Monoclinic Hf3SnZr4S16 from first principles

This crystal was built from HfZrS4 (P2/m; itself made from HfS2 by substitution) by replacing 25% of the Hf by Sn in an ordered pattern.

Method
VASP relaxed the cell in PBE+D3(BJ), with PBE PAW potentials (S, Zr_sv, Sn_d, Hf_pv), a 450 eV cutoff, Gaussian smearing of 0.02 eV. That geometry also served for LDA (GPAW). A copy was also relaxed with the machine-learned potential PET-MAD-S 1.6+D3(BJ).

Computing times, on virtual CPUs of a shared server
Method | k-points | One run
PBE+D3(BJ) (VASP) | 3×3×3 | not given
LDA (GPAW) | 3×3×3 | 9.9 min on 4 CPUs
PET-MAD-S 1.6+D3(BJ) | n/a | under 1 s on 1 CPU
One run is the wall time to compute the 24-atom cell from scratch, at fixed geometry with those k-points, plus any analysis of its bands, orbitals and charges, which differs between methods.

The formation energy's elemental references include the S8 molecule.

Structure
The crystal is monoclinic, C2/m (No. 12), with a = 11.505 Å, b = 14.515 Å, c = 8.513 Å, β = 132.4°. Its sites are S 8j (0.0442, 0.1248, 0.336), 8j (0.0444, 0.3730, 1/3), 4i (0.2035, 0, 0.164), 8j (0.2082, 0.2498, 0.170), 4i (0.7083, 0, 0.170); Zr 8j (0.2505, 0.3747, 0.002); Sn 2d (0, 1/2, 1/2); Hf 4h (0, 0.2489, 1/2), 2c (0, 0, 1/2).

Properties
Property | PBE+D3(BJ) | PET-MAD-S 1.6+D3(BJ) | LDA
Band gap (eV) | 0.43 | n/a | 0.27
Formation energy (eV/atom) | −1.508 | −1.724 | n/a
Volume per atom (Å³) | 21.86 | 22.69 | n/a
Bulk modulus (GPa) | n/a | 37 | n/a

In PBE+D3(BJ) the gap is indirect; the valence edge is mainly S p.

Stability
At 0 K, PET-MAD-S 1.6+D3(BJ) finds no imaginary vibration at the zone centre. Its PBE+D3(BJ) energy of mixing from HfZrS4 and SnZrS4 in the P2/m structure is +8 meV/atom.